Crystal record: ZrHf2TaN4 (P2/m)

This crystal was modelled from ZrTi2TaN4 (P2/m) by replacing Ti by Hf.

How was it computed?
Our DFT code relaxed the cell in r2SCAN, with our DFT code's soft PAW datasets, plane waves to 500 eV, Gaussian smearing of 0.1 eV. A copy was also relaxed with PBEsol (our DFT code) and the machine-learned potential SevenNet-0.

Computing times, on virtual CPUs of a shared AMD EPYC server
Method | k-points | One run
r2SCAN (our DFT code) | 7×11×7 | 95 s on 1 CPU
r2SCAN (VASP) | 7×11×7 | not given
PBEsol (our DFT code) | 7×11×7 | 59 s on 1 CPU
OFR2 (VASP) | 7×11×7 | not given
r2SCAN+rVV10 (our DFT code) | 7×11×7 | 49 s on 1 CPU
HSE06 (our DFT code) | 6×9×6 | 64 s on 4 CPUs
SevenNet-0 | n/a | under 1 s on 1 CPU
One run is the wall time to compute the 8-atom cell from scratch, at fixed geometry with those k-points, plus any analysis of its bands, orbitals and charges, which differs between methods.

The density of states is a broadened average over interpolated bands, and can be 20% or more from the value at the Fermi level itself.

What does the calculation predict?
Formation energy (eV/atom): r2SCAN gives −1.677, PBEsol gives −1.692, SevenNet-0 gives −1.567
Volume per atom (Å³): r2SCAN gives 11.44, PBEsol gives 11.24, SevenNet-0 gives 11.61
Bulk modulus (GPa): PBEsol gives 296, SevenNet-0 gives 295
Density of states at E_F (states/eV per atom): r2SCAN gives 0.34, PBEsol gives 0.34
Shear modulus (GPa): PBEsol gives 171, SevenNet-0 gives 77
Debye temperature from elasticity (K): PBEsol gives 542, SevenNet-0 gives 373
Highest phonon at Γ (cm⁻¹): PBEsol gives 571, SevenNet-0 gives 478

It has no band gap in r2SCAN. It has none in HSE06 either.

What is known of its stability?
At 0 K, PBEsol finds an imaginary vibration in a supercell of 128 atoms, which may only come from too few k-points.

Where are the atoms?
The crystal is monoclinic (P2/m). Its primitive cell in POSCAR format:
ZrHf2TaN4
1.0
5.5255 0 0.0112
0 3.1865 0
-1.8401 0 5.1942
N Hf Zr Ta
4 2 1 1
Direct
0.2542 0 0.7474
0.7458 0 0.2526
0.258 0.5 0.2562
0.742 0.5 0.7438
0.5 0.5 0
0.5 0 0.5
0 0 0
0 0.5 0.5